Crystal record: In4AlP4As (Imm2)

This crystal was built from Ga4AlP4As (Imm2; itself made from GaP by substitution) by replacing Ga by In.

How was it computed?
PBEsol: plane-wave DFT (VASP), gave the structure
MACE-MPA-0: machine-learned potential, relaxed for itself
r2SCAN: meta-GGA DFT (VASP), at the PBEsol geometry

Computing times, on virtual CPUs of a shared server
Method | k-points | One run
PBEsol (VASP) | 6×6×6 | 2.6 min on 2 CPUs
r2SCAN (VASP) | 6×6×6 | 12 min on 2 CPUs
MACE-MPA-0 | n/a | under 1 s on 1 CPU
One run is the wall time to compute the 10-atom cell from scratch, at fixed geometry with those k-points, plus any analysis of its bands, orbitals and charges, which differs between methods.

The formation energy's elemental references include orthorhombic P.

Where are the atoms?
{"space_group": "Imm2 (No. 44)", "abc_angstrom": [4.123, 4.134, 29.145], "angles": [90, 90, 90], "sites": [["Al", "2a", 0, 0, 0.8027], ["P", "2b", 0, 0.5, 0.3457], ["P", "2b", 0, 0.5, 0.1509], ["P", "2b", 0.5, 0, 0.0493], ["P", "2b", 0.5, 0, 0.4478], ["In", "2a", 0, 0, 0.9985], ["In", "2a", 0, 0, 0.397], ["In", "2a", 0, 0, 0.2016], ["In", "2a", 0, 0, 0.6], ["As", "2b", 0.5, 0, 0.2565]]}

What is known of its stability?
At 0 K, MACE-MPA-0 finds no imaginary vibration in a supercell of 40 atoms.

What does the calculation predict?
Property | Method and value
Band gap (eV) | PBEsol gives 0.73, r2SCAN gives 1.28
Formation energy (eV/atom) | PBEsol gives −0.254, MACE-MPA-0 gives −0.292
Volume per atom (Å³) | PBEsol gives 24.84, MACE-MPA-0 gives 25.92
Bulk modulus (GPa) | MACE-MPA-0 gives 70

In PBEsol the gap is direct; the valence edge is mainly P p and As p; the conduction edge is mainly P s and In s. The tight-binding model GFN1-xTB has no result, as it failed a test of convergence.